Relaxed structures: BaIrF6

Biaxial strain was applied to BaIrF6 in the (11-20) plane. Positive strain is tensile. The atoms and the rest of the lattice relaxed, so that the only stress is the imposed one.

BaIrF6 (R-3m), -1.5% biaxial strain in the (11-20) plane, spin-polarized, relaxed in r2SCAN (doubtful: the cells may be in different spin or electronic states, so their differences needn't come from the stated change):
{"group": "C2/m", "cell": {"a": 6.39, "b": 7.627, "c": 4.882, "beta": 102.65}, "sites": [["Ba", "2a", 0, 0, 0], ["F", "4i", 0.209, 0, 0.5714], ["F", "8j", 0.1061, 0.3255, 0.7821], ["Ir", "2d", 0, 0.5, 0.5]]}

BaIrF6 (R-3m), -1.5% biaxial strain in the (11-20) plane, spin-polarized, relaxed in PBEsol:
{"group": "C2/m", "cell": {"a": 6.361, "b": 7.582, "c": 4.864, "beta": 102.79}, "sites": [["Ba", "2a", 0, 0, 0], ["F", "4i", 0.2125, 0, 0.5737], ["F", "8j", 0.1087, 0.3238, 0.7844], ["Ir", "2d", 0, 0.5, 0.5]]}

BaIrF6 (R-3m), -0.75% biaxial strain in the (11-20) plane, spin-polarized, relaxed in r2SCAN (doubtful: the cells may be in different spin or electronic states, so their differences needn't come from the stated change):
{"group": "C2/m", "cell": {"a": 6.438, "b": 7.58, "c": 4.919, "beta": 102.65}, "sites": [["Ba", "2a", 0, 0, 0], ["F", "4i", 0.2103, 0, 0.5694], ["F", "8j", 0.1054, 0.3252, 0.7817], ["Ir", "2d", 0, 0.5, 0.5]]}

BaIrF6 (R-3m), +0.75% biaxial strain in the (11-20) plane, spin-polarized, relaxed in r2SCAN (doubtful: the cells may be in different spin or electronic states, so their differences needn't come from the stated change):
{"group": "C2/m", "cell": {"a": 6.536, "b": 7.421, "c": 4.993, "beta": 102.65}, "sites": [["Ba", "2a", 0, 0, 0], ["F", "4i", 0.2217, 0, 0.5698], ["F", "8j", 0.1082, 0.3219, 0.7838], ["Ir", "2d", 0, 0.5, 0.5]]}

BaIrF6 (R-3m), +0.75% biaxial strain in the (11-20) plane, spin-polarized, relaxed in PBEsol:
{"group": "C2/m", "cell": {"a": 6.506, "b": 7.416, "c": 4.975, "beta": 102.79}, "sites": [["Ba", "2a", 0, 0, 0], ["F", "4i", 0.2174, 0, 0.5672], ["F", "8j", 0.1065, 0.3227, 0.7841], ["Ir", "2d", 0, 0.5, 0.5]]}

BaIrF6 (R-3m), +1.5% biaxial strain in the (11-20) plane, spin-polarized, relaxed in r2SCAN (doubtful):
{"group": "C2/m", "cell": {"a": 6.584, "b": 7.376, "c": 5.03, "beta": 102.65}, "sites": [["Ba", "2a", 0, 0, 0], ["F", "4i", 0.2233, 0, 0.568], ["F", "8j", 0.1075, 0.3217, 0.7834], ["Ir", "2d", 0, 0.5, 0.5]]}

BaIrF6 (R-3m), +1.5% biaxial strain in the (11-20) plane, spin-polarized, relaxed in PBEsol:
{"group": "C2/m", "cell": {"a": 6.555, "b": 7.363, "c": 5.012, "beta": 102.79}, "sites": [["Ba", "2a", 0, 0, 0], ["F", "4i", 0.2191, 0, 0.5648], ["F", "8j", 0.1056, 0.3222, 0.7839], ["Ir", "2d", 0, 0.5, 0.5]]}

BaIrF6 (R-3m), +1.5% biaxial strain in the (11-20) plane, other dimensions held, spin-polarized, relaxed in r2SCAN (doubtful: the cells may be in different spin or electronic states, so their differences needn't come from the stated change):
{"group": "C2/m", "cell": {"a": 6.584, "b": 7.494, "c": 5.03, "beta": 102.65}, "sites": [["Ba", "2a", 0, 0, 0], ["F", "4i", 0.2235, 0, 0.5697], ["F", "8j", 0.1077, 0.3232, 0.7819], ["Ir", "2d", 0, 0.5, 0.5]]}

BaIrF6 (R-3m), +1.5% biaxial strain in the (11-20) plane, other dimensions held, spin-polarized, relaxed in PBEsol:
{"group": "C2/m", "cell": {"a": 6.555, "b": 7.471, "c": 5.012, "beta": 102.79}, "sites": [["Ba", "2a", 0, 0, 0], ["F", "4i", 0.219, 0, 0.5662], ["F", "8j", 0.1058, 0.3237, 0.7824], ["Ir", "2d", 0, 0.5, 0.5]]}
